Relaxed structures: Ga5AlAs6

One point defect at a time was put into Ga5AlAs6: Ga vacancy (site 2 of 5); Ga-on-As antisite (site 2 of 6); F interstitial. The perfect cell has 36 atoms. Its lattice was held, and the atoms relaxed.

A neutral Ga vacancy (site 2 of 5) in Ga5AlAs6 (P3m1), 36-atom cell, relaxed in PBE (GPAW):
{"group": "P31m", "cell": {"a": 7.06, "c": 19.942}, "sites": [["Al", "3c", 0, 0.669, 0.1715], ["As", "1a", 0, 0, 0.4435], ["As", "1a", 0, 0, 0.9601], ["As", "2b", "1/3", "2/3", 0.4568], ["As", "2b", "1/3", "2/3", 0.9597], ["As", "3c", 0, 0.3318, 0.6223], ["As", "3c", 0, 0.3341, 0.1287], ["As", "3c", 0, 0.6664, 0.7911], ["As", "3c", 0, 0.6968, 0.2965], ["Ga", "1a", 0, 0, 0.8338], ["Ga", "2b", "1/3", "2/3", 0.3308], ["Ga", "2b", "1/3", "2/3", 0.8337], ["Ga", "3c", 0, 0.3234, 0.4951], ["Ga", "3c", 0, 0.3342, 0.0028], ["Ga", "3c", 0, 0.6666, 0.6646]]}

A neutral Ga-on-As antisite (site 2 of 6) in Ga5AlAs6 (P3m1), 36-atom cell, spin-polarized, relaxed in PBE (GPAW):
{"group": "P31m", "cell": {"a": 7.06, "c": 19.942}, "sites": [["Al", "1a", 0, 0, 0.1619], ["Al", "2b", "1/3", "2/3", 0.1668], ["As", "1a", 0, 0, 0.7921], ["As", "2b", "1/3", "2/3", 0.2919], ["As", "2b", "1/3", "2/3", 0.7921], ["As", "3c", 0, 0.3319, 0.9582], ["As", "3c", 0, 0.3348, 0.459], ["As", "3c", 0, 0.6646, 0.1248], ["As", "3c", 0, 0.667, 0.6259], ["Ga", "1a", 0, 0, 0.2881], ["Ga", "1a", 0, 0, 0.6672], ["Ga", "2b", "1/3", "2/3", 0.667], ["Ga", "3c", 0, 0.3291, 0.3336], ["Ga", "3c", 0, 0.3332, 0.8334], ["Ga", "3c", 0, 0.6649, 0.9996], ["Ga", "3c", 0, 0.6685, 0.5006]]}

A neutral F interstitial in Ga5AlAs6 (P3m1), 36-atom cell, relaxed in PBE (GPAW):
{"group": "P31m", "cell": {"a": 7.06, "c": 19.942}, "sites": [["Al", "3c", 0, 0.7108, 0.1627], ["As", "1a", 0, 0, 0.4569], ["As", "1a", 0, 0, 0.9582], ["As", "2b", "1/3", "2/3", 0.4552], ["As", "2b", "1/3", "2/3", 0.9538], ["As", "3c", 0, 0.3342, 0.6224], ["As", "3c", 0, 0.3661, 0.1216], ["As", "3c", 0, 0.6657, 0.2886], ["As", "3c", 0, 0.6682, 0.7889], ["F", "1a", 0, 0, 0.1886], ["Ga", "1a", 0, 0, 0.3313], ["Ga", "1a", 0, 0, 0.833], ["Ga", "2b", "1/3", "2/3", 0.3293], ["Ga", "2b", "1/3", "2/3", 0.8297], ["Ga", "3c", 0, 0.3341, 0.4969], ["Ga", "3c", 0, 0.3378, 0.9984], ["Ga", "3c", 0, 0.6676, 0.6638]]}
